Relaxed structures: CoSn2

In CoSn2, one Sn atom in 16 was replaced by Nb or Ta. All runs used one cell of 24 atoms, in which the atoms and the lattice relaxed.

CoSn2 (I4/mcm), relaxed in HSE12s:
{"group": "I4/mcm", "cell": {"a": 6.268, "c": 5.361}, "sites": [["Co", "4a", 0, 0, 0.25], ["Sn", "8h", 0.1688, 0.3312, 0]]}

Nb substituting for Sn in CoSn2 (I4/mcm), 1 in 16, relaxed in r2SCAN:
{"group": "Imm2", "cell": {"a": 8.934, "b": 10.858, "c": 8.816}, "sites": [["Co", "8e", 0.2474, 0.3745, 0.7549], ["Co", "8e", 0.2495, 0.3752, 0.2507], ["Nb", "2b", 0, 0.5, 0.3046], ["Sn", "2a", 0, 0, 0.3339], ["Sn", "2a", 0, 0, 0.6683], ["Sn", "2b", 0, 0.5, 0.6537], ["Sn", "4c", 0.1672, 0.5, 0.0039], ["Sn", "4c", 0.1733, 0, 0.0004], ["Sn", "4d", 0, 0.2509, 0.17], ["Sn", "4d", 0, 0.2515, 0.8364], ["Sn", "8e", 0.1646, 0.2549, 0.499]]}

Nb substituting for Sn in CoSn2 (I4/mcm), 1 in 16, relaxed in PBEsol:
{"group": "Imm2", "cell": {"a": 8.886, "b": 10.794, "c": 8.774}, "sites": [["Co", "8e", 0.2477, 0.3745, 0.7546], ["Co", "8e", 0.25, 0.3753, 0.2507], ["Nb", "2b", 0, 0.5, 0.3064], ["Sn", "2a", 0, 0, 0.3345], ["Sn", "2a", 0, 0, 0.6675], ["Sn", "2b", 0, 0.5, 0.6525], ["Sn", "4c", 0.1663, 0.5, 0.0036], ["Sn", "4c", 0.1718, 0, 0.0004], ["Sn", "4d", 0, 0.2514, 0.17], ["Sn", "4d", 0, 0.2518, 0.8368], ["Sn", "8e", 0.1644, 0.2546, 0.4991]]}

Nb substituting for Sn in CoSn2 (I4/mcm), 1 in 16, relaxed in r2SCAN+SOC:
{"group": "Imm2", "cell": {"a": 8.931, "b": 10.858, "c": 8.813}, "sites": [["Co", "8e", 0.2473, 0.3746, 0.7549], ["Co", "8e", 0.2497, 0.3751, 0.2506], ["Nb", "2b", 0, 0.5, 0.3045], ["Sn", "2a", 0, 0, 0.334], ["Sn", "2a", 0, 0, 0.6682], ["Sn", "2b", 0, 0.5, 0.6537], ["Sn", "4c", 0.1672, 0.5, 0.004], ["Sn", "4c", 0.1733, 0, 0.0003], ["Sn", "4d", 0, 0.2509, 0.17], ["Sn", "4d", 0, 0.2514, 0.8364], ["Sn", "8e", 0.1645, 0.255, 0.499]]}

Nb substituting for Sn in CoSn2 (I4/mcm), 1 in 16, relaxed in HSE06:
{"group": "Imm2", "cell": {"a": 8.886, "b": 10.775, "c": 8.78}, "sites": [["Co", "8e", 0.2468, 0.3742, 0.7547], ["Co", "8e", 0.2482, 0.376, 0.2516], ["Nb", "2b", 0, 0.5, 0.3024], ["Sn", "2a", 0, 0, 0.333], ["Sn", "2a", 0, 0, 0.6689], ["Sn", "2b", 0, 0.5, 0.6547], ["Sn", "4c", 0.1685, 0.5, 0.0032], ["Sn", "4c", 0.1733, 0, 0.0017], ["Sn", "4d", 0, 0.2502, 0.17], ["Sn", "4d", 0, 0.2506, 0.8351], ["Sn", "8e", 0.1651, 0.2547, 0.499]]}

Ta substituting for Sn in CoSn2 (I4/mcm), 1 in 16, relaxed in r2SCAN:
{"group": "Imm2", "cell": {"a": 8.918, "b": 10.863, "c": 8.821}, "sites": [["Co", "8e", 0.2465, 0.376, 0.252], ["Co", "8e", 0.2472, 0.3744, 0.754], ["Sn", "2a", 0, 0, 0.3343], ["Sn", "2a", 0, 0, 0.6696], ["Sn", "2b", 0, 0.5, 0.6509], ["Sn", "4c", 0.1669, 0.5, 0.0029], ["Sn", "4c", 0.1726, 0, 0.0007], ["Sn", "4d", 0, 0.2503, 0.1697], ["Sn", "4d", 0, 0.2518, 0.8361], ["Sn", "8e", 0.1648, 0.254, 0.4996], ["Ta", "2b", 0, 0.5, 0.3039]]}

Ta substituting for Sn in CoSn2 (I4/mcm), 1 in 16, relaxed in PBEsol:
{"group": "Imm2", "cell": {"a": 8.872, "b": 10.801, "c": 8.785}, "sites": [["Co", "8e", 0.2471, 0.3761, 0.252], ["Co", "8e", 0.2476, 0.3743, 0.7538], ["Sn", "2a", 0, 0, 0.335], ["Sn", "2a", 0, 0, 0.6687], ["Sn", "2b", 0, 0.5, 0.6505], ["Sn", "4c", 0.166, 0.5, 0.0024], ["Sn", "4c", 0.1712, 0, 0.0008], ["Sn", "4d", 0, 0.2506, 0.1695], ["Sn", "4d", 0, 0.2521, 0.8364], ["Sn", "8e", 0.1646, 0.2537, 0.4997], ["Ta", "2b", 0, 0.5, 0.3059]]}

Ta substituting for Sn in CoSn2 (I4/mcm), 1 in 16, relaxed in r2SCAN+SOC:
{"group": "Imm2", "cell": {"a": 8.916, "b": 10.86, "c": 8.82}, "sites": [["Co", "8e", 0.2466, 0.376, 0.252], ["Co", "8e", 0.2472, 0.3744, 0.7541], ["Sn", "2a", 0, 0, 0.3343], ["Sn", "2a", 0, 0, 0.6694], ["Sn", "2b", 0, 0.5, 0.651], ["Sn", "4c", 0.1668, 0.5, 0.0029], ["Sn", "4c", 0.1727, 0, 0.0006], ["Sn", "4d", 0, 0.2504, 0.1697], ["Sn", "4d", 0, 0.2518, 0.8361], ["Sn", "8e", 0.1647, 0.254, 0.4995], ["Ta", "2b", 0, 0.5, 0.3042]]}

Ta substituting for Sn in CoSn2 (I4/mcm), 1 in 16, relaxed in HSE06:
{"group": "Imm2", "cell": {"a": 8.877, "b": 10.775, "c": 8.787}, "sites": [["Co", "8e", 0.2457, 0.3766, 0.2526], ["Co", "8e", 0.2469, 0.3742, 0.7539], ["Sn", "2a", 0, 0, 0.3335], ["Sn", "2a", 0, 0, 0.6699], ["Sn", "2b", 0, 0.5, 0.6527], ["Sn", "4c", 0.168, 0.5, 0.0022], ["Sn", "4c", 0.1726, 0, 0.0017], ["Sn", "4d", 0, 0.2496, 0.1698], ["Sn", "4d", 0, 0.2513, 0.8348], ["Sn", "8e", 0.1654, 0.2539, 0.4995], ["Ta", "2b", 0, 0.5, 0.3034]]}

Ta substituting for Sn in CoSn2 (I4/mcm), 1 in 16, relaxed in HSE12s:
{"group": "Imm2", "cell": {"a": 8.883, "b": 10.743, "c": 8.762}, "sites": [["Co", "8e", 0.2445, 0.3778, 0.2533], ["Co", "8e", 0.246, 0.3739, 0.7537], ["Sn", "2a", 0, 0, 0.3327], ["Sn", "2a", 0, 0, 0.6709], ["Sn", "2b", 0, 0.5, 0.6536], ["Sn", "4c", 0.1696, 0.5, 0.0016], ["Sn", "4c", 0.1736, 0, 0.0033], ["Sn", "4d", 0, 0.2495, 0.1708], ["Sn", "4d", 0, 0.2515, 0.8336], ["Sn", "8e", 0.1658, 0.2546, 0.4986], ["Ta", "2b", 0, 0.5, 0.3019]]}
